Computed properties of CrTiTaN3 (P-3m1)

This crystal was built from CrTiNbN3 (P3m1; itself made from NbN by substitution) by rearranging the Ti and Nb atoms into a pattern of space group P-3m1, then replacing Nb by Ta.

We optimised the atoms and lattice with plane-wave PBEsol in GPAW, keeping the symmetry. We then ran LAK (VASP) on the result. For comparison we relaxed it with the machine-learned potential PET-OMat-S.

Computing times, on virtual CPUs of a shared server
Method | k-points | One run
PBEsol (GPAW) | 12×12×2 | 9 min on 8 CPUs
LAK (VASP) | 12×12×2 | not given
PET-OMat-S | n/a | under 1 s on 1 CPU
One run is the wall time to compute the 12-atom cell from scratch, at fixed geometry with those k-points, plus any analysis of its bands, orbitals and charges, which differs between methods.

A machine-learned potential finds that this structure, once disturbed, distorts and gains at least 13 meV per atom. The density of states is a broadened average over interpolated bands, and can be 20% or more from the value at the Fermi level itself. The spins were started parallel, and another order may lie lower.

Property | Method and value
Formation energy (eV/atom) | PET-OMat-S gives −1.060
Spin moment per atom (μB) | PBEsol gives 0.33, LAK gives 0.35
Volume per atom (Å³) | PBEsol gives 9.46, PET-OMat-S gives 9.71
Bulk modulus (GPa) | PET-OMat-S gives 247
Density of states within 0.4 eV of E_F (states/eV per atom) | PBEsol gives 0.44, LAK gives 0.37

It has no band gap in PBEsol, and the states at the Fermi level are mainly Cr d, Ti d and Ta d.

At 0 K, PET-OMat-S finds it unstable, with imaginary vibration in a supercell of 48 atoms (down to 158i cm⁻¹).

data_CrTiTaN3
_symmetry_space_group_name_H-M 'P-3m1'
_symmetry_Int_Tables_number 164
_cell_length_a 3.016
_cell_length_b 3.016
_cell_length_c 14.42
_cell_angle_alpha 90
_cell_angle_beta 90
_cell_angle_gamma 120
loop_
_atom_site_label
_atom_site_fract_x
_atom_site_fract_y
_atom_site_fract_z
N1 0.3333 0.6667 0.168
N2 0.6667 0.3333 0.3226
N3 0 0 0
N4 0 0 0.5
Ti1 0.6667 0.3333 0.0842
Ta1 0.3333 0.6667 0.4118
Cr1 0 0 0.2391